Relaxed structures: MoCoSi

A uniaxial stress strained MoCoSi along [001]. Positive strain is tensile. Indices refer to the conventional cell of the ordered crystal (Amm2). The atoms and the rest of the lattice relaxed, so that the only stress is the imposed one.

MoCoSi (Amm2), relaxed in PBEsol (VASP):
{"group": "Amm2", "cell": {"a": 7.375, "b": 4.79, "c": 8.136}, "sites": [["Co", "4c", 0.2609, 0, 0.0021], ["Co", "4d", 0, 0.2438, 0.405], ["Mo", "4c", 0.1863, 0, 0.6704], ["Mo", "4c", 0.3163, 0, 0.3374], ["Si", "2a", 0, 0, 0.1603], ["Si", "2b", 0.5, 0, 0.8335], ["Si", "4e", 0.5, 0.2466, 0.5882]]}

MoCoSi (Amm2), +0.5% uniaxial strain along [001], relaxed in PBEsol (VASP):
{"group": "Amm2", "cell": {"a": 7.367, "b": 4.783, "c": 8.176}, "sites": [["Co", "4c", 0.2609, 0, 0.0024], ["Co", "4d", 0, 0.2439, 0.4046], ["Mo", "4c", 0.1864, 0, 0.6704], ["Mo", "4c", 0.3163, 0, 0.3373], ["Si", "2a", 0, 0, 0.1602], ["Si", "2b", 0.5, 0, 0.8336], ["Si", "4e", 0.5, 0.2466, 0.5884]]}

MoCoSi (Amm2), +1% uniaxial strain along [001], relaxed in PBEsol (VASP):
{"group": "Amm2", "cell": {"a": 7.359, "b": 4.777, "c": 8.217}, "sites": [["Co", "4c", 0.2609, 0, 0.0026], ["Co", "4d", 0, 0.244, 0.4043], ["Mo", "4c", 0.1864, 0, 0.6705], ["Mo", "4c", 0.3163, 0, 0.3371], ["Si", "2a", 0, 0, 0.1601], ["Si", "2b", 0.5, 0, 0.8337], ["Si", "4e", 0.5, 0.2465, 0.5885]]}

MoCoSi (Amm2), +1.5% uniaxial strain along [001], relaxed in PBEsol (VASP):
{"group": "Amm2", "cell": {"a": 7.35, "b": 4.771, "c": 8.258}, "sites": [["Co", "4c", 0.2608, 0, 0.0029], ["Co", "4d", 0, 0.2442, 0.4039], ["Mo", "4c", 0.1865, 0, 0.6706], ["Mo", "4c", 0.3162, 0, 0.337], ["Si", "2a", 0, 0, 0.1601], ["Si", "2b", 0.5, 0, 0.8339], ["Si", "4e", 0.5, 0.2465, 0.5887]]}

MoCoSi (Amm2), +1.5% uniaxial strain along [001], other dimensions held, relaxed in PBEsol (VASP):
{"group": "Amm2", "cell": {"a": 7.375, "b": 4.79, "c": 8.258}, "sites": [["Co", "4c", 0.2611, 0, 0.0027], ["Co", "4d", 0, 0.2441, 0.4039], ["Mo", "4c", 0.1864, 0, 0.6707], ["Mo", "4c", 0.3163, 0, 0.3371], ["Si", "2a", 0, 0, 0.16], ["Si", "2b", 0.5, 0, 0.8338], ["Si", "4e", 0.5, 0.2465, 0.5886]]}
